Magnetic moments of Er4MnS7 (Cm)

The starting structure is Materials Project mp-1225601.

Method
VASP relaxed the atoms and the lattice in PBE, with PBE PAW potentials (S, Mn_pv, Er_3), a 520 eV cutoff, Gaussian smearing of 0.05 eV and 4×3×2 k-points along the computed cell's own vectors. The spins are collinear and spin–orbit coupling is left out, so no moment has an orbital part. An atom's moment is the part within a sphere round it, so the atoms' moments needn't add up to the cell's. In a test, such moments on V to Ni lay typically 0.2 to 0.4 μB from measured ordered moments. In a test, a search of spin orders like the one below ended with antiparallel spins for three in four known antiferromagnets, and with parallel ones for seven in eight ferromagnets.

Computing times, on virtual CPUs of a shared server
Method | k-points | Work | Runs | Total CPU time
PBE (VASP) | 4×3×2 | 1 cell of 24 atoms, relaxed | 8 | 21 h
A total includes any relaxation, mostly from another method's geometry, and further runs for band edges, spin states, other properties or references, whose cells and meshes can differ.

The 4f electrons of Er are frozen in the core, as in Er³⁺, so no computed moment includes theirs. By Hund's rules the free ion has 9 μB, from spin and orbit together, and a crystal's field can lower that. The PBE formation energy is against the pure elements, each relaxed by the same method. It includes the fitted corrections of Wang et al. (2021) that the Materials Project uses: −0.503 eV for each S. In a test on known compounds, such values lay typically 0.05 eV per atom from measured enthalpies, and over 0.18 in one case of ten. It doesn't show whether the crystal is stable against other compounds.

Structure
The crystal is monoclinic (Cm). Its 24-atom cell in JSON:
{"lattice_angstrom": [[6.2208, -1.8845, 0.0039], [0.0, 7.5379, 0.0], [-2.9351, 0.0, 10.9946]], "species": ["S", "S", "S", "S", "S", "S", "S", "S", "S", "S", "S", "S", "S", "S", "Mn", "Mn", "Er", "Er", "Er", "Er", "Er", "Er", "Er", "Er"], "fractional": [[0.0703, 0.0176, 0.7752], [0.9244, 0.4811, 0.2151], [0.6769, 0.1692, 0.9486], [0.3191, 0.3298, 0.0513], [0.4876, 0.3719, 0.3599], [0.5359, 0.134, 0.6471], [0.9913, 0.2478, 0.5047], [0.0703, 0.5176, 0.7752], [0.9244, 0.9811, 0.2151], [0.6769, 0.6692, 0.9486], [0.3191, 0.8298, 0.0513], [0.4876, 0.8719, 0.3599], [0.5359, 0.634, 0.6471], [0.9913, 0.7478, 0.5047], [0.7705, 0.4426, 0.5782], [0.7705, 0.9426, 0.5782], [0.3862, 0.3465, 0.7949], [0.6119, 0.153, 0.198], [0.2273, 0.0568, 0.433], [0.9987, 0.4997, 0.994], [0.3862, 0.8465, 0.7949], [0.6119, 0.653, 0.198], [0.2273, 0.5568, 0.433], [0.9987, 0.9997, 0.994]]}

Spin moments in μB, without the 4f electrons of Er, in the same order of atoms:
PBE: −0.02 0.00 0.00 0.00 0.02 0.00 0.00 0.02 0.00 0.00 0.00 −0.02 0.00 0.00 4.27 −4.27 −0.03 0.00 0.04 0.01 0.03 0.00 −0.04 −0.01

Results
Property | Method and value
Net spin moment of the 24-atom cell, without the 4f electrons of Er | PBE gives 0.00 μB
Formation energy | PBE gives −2.081 eV/atom
Volume | PBE gives 21.48 Å³ per atom

In PBE the state given has antiparallel spins that cancel, and a gap at the computed k-points. Its spins started with sizes of 5 μB on Mn. The cell was doubled to hold this order. The crystal was first relaxed from a start with parallel spins, and two other patterns of signs were then tried at that geometry. The lower lay 21 meV per atom of Mn below the first state, so it was relaxed in its turn and is the one given. The first had parallel spins, with a net moment of 10.00 μB for this cell. An order that wasn't tried may lie lower. The relaxation kept the symmetry of the atoms and their starting spins. Any distortions of under 0.02 Å were then averaged out.